Relaxed structures: Cs2MgCdP2

In Cs2MgCdP2, a fraction x of the P atoms was replaced by As. Every composition used one cell of 12 atoms with 4 of these sites, and the atoms and the lattice relaxed.

Cs2MgCdP2 (P-4m2), relaxed in HSE06:
{"group": "P-4m2", "cell": {"a": 4.516, "c": 8.818}, "sites": [["Cd", "1b", 0.5, 0.5, 0], ["Cs", "2g", 0, 0.5, 0.6552], ["Mg", "1a", 0, 0, 0], ["P", "2g", 0, 0.5, 0.1654]]}

Cs4Mg2Cd2AsP3 (Fmm2), relaxed in PBEsol:
{"group": "Fmm2", "cell": {"a": 8.985, "b": 8.988, "c": 17.133}, "sites": [["As", "4a", 0, 0, 0.1607], ["Cd", "8c", 0, 0.2477, 0.751], ["Cs", "4a", 0, 0, 0.425], ["Cs", "4a", 0, 0, 0.9255], ["Cs", "8b", 0.25, 0.25, 0.0738], ["Mg", "8d", 0.2474, 0, 0.751], ["P", "4a", 0, 0, 0.665], ["P", "8b", 0.25, 0.25, 0.3362]]}

Cs4Mg2Cd2AsP3 (Fmm2), relaxed in r2SCAN:
{"group": "Fmm2", "cell": {"a": 9.103, "b": 9.104, "c": 17.419}, "sites": [["As", "4a", 0, 0, 0.337], ["Cd", "8d", 0.2479, 0, 0.749], ["Cs", "4a", 0, 0, 0.0749], ["Cs", "4a", 0, 0, 0.5743], ["Cs", "8b", 0.25, 0.25, 0.4264], ["Mg", "8c", 0, 0.2473, 0.7491], ["P", "4a", 0, 0, 0.8326], ["P", "8b", 0.25, 0.25, 0.1661]]}

Cs2MgCdAsP (I212121), relaxed in PBEsol:
{"group": "I2_12_12_1", "cell": {"a": 6.397, "b": 6.401, "c": 17.189}, "sites": [["As", "4c", 0, 0.25, 0.9105], ["Cd", "4b", 0.25, 0.0048, 0.5], ["Cs", "4c", 0, 0.25, 0.1754], ["Cs", "4c", 0, 0.25, 0.6759], ["Mg", "4b", 0.25, 0.4945, 0.5], ["P", "4c", 0, 0.25, 0.4149]]}

Cs2MgCdAsP (I212121), relaxed in r2SCAN:
{"group": "I2_12_12_1", "cell": {"a": 6.48, "b": 6.484, "c": 17.459}, "sites": [["As", "4c", 0, 0.25, 0.9128], ["Cd", "4b", 0.25, 0.0044, 0.5], ["Cs", "4c", 0, 0.25, 0.1757], ["Cs", "4c", 0, 0.25, 0.6762], ["Mg", "4b", 0.25, 0.4943, 0.5], ["P", "4c", 0, 0.25, 0.4172]]}

Cs4Mg2Cd2As3P (Fmm2), relaxed in r2SCAN:
{"group": "Fmm2", "cell": {"a": 9.223, "b": 9.225, "c": 17.501}, "sites": [["As", "4a", 0, 0, 0.1625], ["As", "8b", 0.25, 0.25, 0.3364], ["Cd", "8c", 0, 0.2478, 0.7491], ["Cs", "4a", 0, 0, 0.4263], ["Cs", "4a", 0, 0, 0.9267], ["Cs", "8b", 0.25, 0.25, 0.0742], ["Mg", "8d", 0.247, 0, 0.7491], ["P", "4a", 0, 0, 0.6669]]}

Cs2MgCdAs2 (P-4m2), relaxed in HSE06:
{"group": "P-4m2", "cell": {"a": 4.643, "c": 8.881}, "sites": [["As", "2g", 0, 0.5, 0.1719], ["Cd", "1b", 0.5, 0.5, 0], ["Cs", "2g", 0, 0.5, 0.6535], ["Mg", "1a", 0, 0, 0]]}
